Relaxed structures: Fe2GaSi

One point defect at a time was put into Fe2GaSi: Fe vacancy; N interstitial. The perfect cell has 32 atoms. Its lattice was held, and the atoms relaxed.

Fe2GaSi (P4/mmm), spin-polarized, relaxed in r2SCAN:
{"group": "P4/mmm", "cell": {"a": 2.77, "c": 5.667}, "sites": [["Fe", "2g", 0, 0, 0.2666], ["Ga", "1c", 0.5, 0.5, 0], ["Si", "1d", 0.5, 0.5, 0.5]]}

A neutral Fe vacancy in Fe2GaSi (P4/mmm), 32-atom cell, spin-polarized, relaxed in r2SCAN (doubtful):
{"group": "I4mm", "cell": {"a": 7.836, "c": 11.335}, "sites": [["Fe", "2a", 0, 0, 0.3559], ["Fe", "2a", 0, 0, 0.6467], ["Fe", "2a", 0, 0, 0.8511], ["Fe", "4b", 0, 0.5, 0.1297], ["Fe", "4b", 0, 0.5, 0.3703], ["Fe", "8c", 0.2486, 0.2486, 0.8677], ["Fe", "8c", 0.25, 0.25, 0.6331], ["Ga", "8d", 0, 0.2454, 0.0019], ["Ga", "8d", 0, 0.2484, 0.4989], ["Si", "8d", 0, 0.2575, 0.2511], ["Si", "8d", 0, 0.2652, 0.7506]]}

A neutral Fe vacancy in Fe2GaSi (P4/mmm), 32-atom cell, spin-polarized, relaxed in PBEsol:
{"group": "I4mm", "cell": {"a": 7.832, "c": 11.329}, "sites": [["Fe", "2a", 0, 0, 0.3625], ["Fe", "2a", 0, 0, 0.634], ["Fe", "2a", 0, 0, 0.8617], ["Fe", "4b", 0, 0.5, 0.1311], ["Fe", "4b", 0, 0.5, 0.3676], ["Fe", "8c", 0.2476, 0.2476, 0.6337], ["Fe", "8c", 0.2498, 0.2498, 0.8672], ["Ga", "8d", 0, 0.2437, 0.0031], ["Ga", "8d", 0, 0.2505, 0.4988], ["Si", "8d", 0, 0.25, 0.2488], ["Si", "8d", 0, 0.2538, 0.7512]]}

A neutral N interstitial in Fe2GaSi (P4/mmm), 32-atom cell, spin-polarized, relaxed in r2SCAN:
{"group": "Fmmm", "cell": {"a": 11.081, "b": 11.081, "c": 11.335}, "sites": [["Fe", "16m", 0, 0.1262, 0.1177], ["Fe", "16m", 0, 0.1279, 0.3817], ["Fe", "32p", 0.2483, 0.1265, 0.1186], ["Ga", "16l", 0.125, 0.25, 0.25], ["Ga", "16n", 0.1261, 0, 0.2495], ["N", "4b", 0, 0, 0.5], ["Si", "8g", 0.1192, 0, 0], ["Si", "8g", 0.156, 0, 0.5], ["Si", "16o", 0.1274, 0.2483, 0]]}

A neutral N interstitial in Fe2GaSi (P4/mmm), 32-atom cell, spin-polarized, relaxed in PBEsol:
{"group": "Fmmm", "cell": {"a": 11.076, "b": 11.076, "c": 11.329}, "sites": [["Fe", "16m", 0, 0.1264, 0.1177], ["Fe", "16m", 0, 0.1276, 0.3816], ["Fe", "32p", 0.248, 0.1267, 0.1189], ["Ga", "16l", 0.1247, 0.25, 0.25], ["Ga", "16n", 0.1259, 0, 0.2498], ["N", "4b", 0, 0, 0.5], ["Si", "8g", 0.1191, 0, 0], ["Si", "8g", 0.1566, 0, 0.5], ["Si", "16o", 0.1272, 0.2489, 0]]}
